Relaxed structures: Ti8Mn4Be3Os

One point defect at a time was put into Ti8Mn4Be3Os: Be-on-Mn antisite (site 1 of 2); Ti-on-Mn antisite (site 2 of 2). The perfect cell has 32 atoms. Its lattice was held, and the atoms relaxed.

A neutral Be-on-Mn antisite (site 1 of 2) in Ti8Mn4Be3Os (Pm-3m), 32-atom cell, relaxed in PBE:
{"group": "I4/mmm", "cell": {"a": 8.456, "c": 11.959}, "sites": [["Be", "2a", 0, 0, 0], ["Be", "4d", 0, 0.5, 0.25], ["Be", "8h", 0.2465, 0.2465, 0.5], ["Mn", "2b", 0, 0, 0.5], ["Mn", "4c", 0, 0.5, 0], ["Mn", "8f", 0.25, 0.25, 0.25], ["Os", "4e", 0, 0, 0.2464], ["Ti", "16n", 0, 0.2511, 0.3745], ["Ti", "16n", 0, 0.2531, 0.1236]]}

A neutral Ti-on-Mn antisite (site 2 of 2) in Ti8Mn4Be3Os (Pm-3m), 32-atom cell, spin-polarized, relaxed in PBE:
{"group": "Fm-3m", "cell": {"a": 11.959}, "sites": [["Be", "24e", 0, 0, 0.253], ["Mn", "4a", 0, 0, 0], ["Mn", "24d", 0, 0.25, 0.25], ["Os", "8c", 0.25, 0.25, 0.25], ["Ti", "4b", 0, 0, 0.5], ["Ti", "32f", 0.123, 0.123, 0.123], ["Ti", "32f", 0.1282, 0.1282, 0.3718]]}
